Relaxed structures: Lu4Ru7Ge6

One point defect at a time was put into Lu4Ru7Ge6: Ru vacancy (4-fold site); Lu vacancy; Ru-on-Lu antisite. The perfect cell has 34 atoms. Its lattice was held, and the atoms relaxed.

Lu4Ru7Ge6 (Im-3m), relaxed in r2SCAN:
{"group": "Im-3m", "cell": {"a": 8.239}, "sites": [["Ge", "12e", 0, 0, 0.3145], ["Lu", "8c", 0.25, 0.25, 0.25], ["Ru", "2a", 0, 0, 0], ["Ru", "12d", 0, 0.25, 0.5]]}

Lu4Ru7Ge6 (Im-3m), relaxed in PBEsol:
{"group": "Im-3m", "cell": {"a": 8.184}, "sites": [["Ge", "12e", 0, 0, 0.3125], ["Lu", "8c", 0.25, 0.25, 0.25], ["Ru", "2a", 0, 0, 0], ["Ru", "12d", 0, 0.25, 0.5]]}

A neutral Ru vacancy (4-fold site) in Lu4Ru7Ge6 (Im-3m), 34-atom cell, relaxed in r2SCAN:
{"group": "P-4m2", "cell": {"a": 8.239, "c": 8.239}, "sites": [["Ge", "2g", 0, 0.5, 0.5656], ["Ge", "2g", 0, 0.5, 0.9344], ["Ge", "4j", 0, 0.1783, 0.2505], ["Ge", "4k", 0.3141, 0.5, 0.2471], ["Lu", "4h", 0.2475, 0.2475, 0], ["Lu", "4i", 0.2522, 0.2522, 0.5], ["Ru", "1b", 0.5, 0.5, 0], ["Ru", "1c", 0.5, 0.5, 0.5], ["Ru", "1d", 0, 0, 0.5], ["Ru", "2g", 0, 0.5, 0.2486], ["Ru", "4j", 0, 0.2502, 0.747], ["Ru", "4k", 0.2506, 0.5, 0.7506]]}

A neutral Ru vacancy (4-fold site) in Lu4Ru7Ge6 (Im-3m), 34-atom cell, relaxed in PBEsol:
{"group": "P-4m2", "cell": {"a": 8.184, "c": 8.184}, "sites": [["Ge", "2g", 0, 0.5, 0.5626], ["Ge", "2g", 0, 0.5, 0.9363], ["Ge", "4j", 0, 0.1799, 0.2505], ["Ge", "4k", 0.3122, 0.5, 0.2467], ["Lu", "4h", 0.2463, 0.2463, 0], ["Lu", "4i", 0.2523, 0.2523, 0.5], ["Ru", "1b", 0.5, 0.5, 0], ["Ru", "1c", 0.5, 0.5, 0.5], ["Ru", "1d", 0, 0, 0.5], ["Ru", "2g", 0, 0.5, 0.2487], ["Ru", "4j", 0, 0.2512, 0.7459], ["Ru", "4k", 0.2505, 0.5, 0.7508]]}

A neutral Lu vacancy in Lu4Ru7Ge6 (Im-3m), 34-atom cell, relaxed in r2SCAN:
{"group": "R-3m", "cell": {"a": 11.651, "c": 14.27}, "sites": [["Ge", "18h", 0.0994, 0.1988, 0.1451], ["Ge", "18h", 0.1071, 0.2142, 0.6429], ["Lu", "3b", 0, 0, 0.5], ["Lu", "9d", 0, 0.5, 0.5], ["Lu", "9e", 0, 0.5, 0], ["Ru", "6c", 0, 0, 0.2603], ["Ru", "18f", 0, 0.2362, 0], ["Ru", "18g", 0, 0.251, 0.5]]}

A neutral Lu vacancy in Lu4Ru7Ge6 (Im-3m), 34-atom cell, relaxed in PBEsol:
{"group": "R-3m", "cell": {"a": 11.574, "c": 14.175}, "sites": [["Ge", "18h", 0.0984, 0.1967, 0.1456], ["Ge", "18h", 0.1068, 0.2135, 0.6434], ["Lu", "3b", 0, 0, 0.5], ["Lu", "9d", 0, 0.5, 0.5], ["Lu", "9e", 0, 0.5, 0], ["Ru", "6c", 0, 0, 0.2609], ["Ru", "18f", 0, 0.2364, 0], ["Ru", "18g", 0, 0.2513, 0.5]]}

A neutral Ru-on-Lu antisite in Lu4Ru7Ge6 (Im-3m), 34-atom cell, relaxed in r2SCAN:
{"group": "R3m", "cell": {"a": 11.651, "c": 14.27}, "sites": [["Ge", "9b", 0.1054, 0.2108, 0.3961], ["Ge", "9b", 0.1074, 0.2148, 0.8918], ["Ge", "9b", 0.1971, 0.0986, 0.1025], ["Ge", "9b", 0.2121, 0.106, 0.6043], ["Lu", "3a", 0, 0, 0.7496], ["Lu", "9b", 0.0009, 0.5005, 0.7497], ["Lu", "9b", 0.168, 0.336, 0.5828], ["Ru", "3a", 0, 0, 0.2981], ["Ru", "3a", 0, 0, 0.4968], ["Ru", "3a", 0, 0, 0.9889], ["Ru", "18c", 0.0022, 0.2529, 0.7482], ["Ru", "18c", 0.0983, 0.43, 0.9152]]}

A neutral Ru-on-Lu antisite in Lu4Ru7Ge6 (Im-3m), 34-atom cell, relaxed in PBEsol:
{"group": "R3m", "cell": {"a": 11.574, "c": 14.175}, "sites": [["Ge", "9b", 0.105, 0.21, 0.397], ["Ge", "9b", 0.1072, 0.2143, 0.8925], ["Ge", "9b", 0.1948, 0.0974, 0.1024], ["Ge", "9b", 0.2107, 0.1053, 0.6038], ["Lu", "3a", 0, 0, 0.75], ["Lu", "9b", 0.1667, 0.3334, 0.083], ["Lu", "9b", 0.1682, 0.3363, 0.5828], ["Ru", "3a", 0, 0, 0.2962], ["Ru", "3a", 0, 0, 0.4973], ["Ru", "3a", 0, 0, 0.9879], ["Ru", "18c", 0.0024, 0.253, 0.7481], ["Ru", "18c", 0.098, 0.43, 0.9152]]}
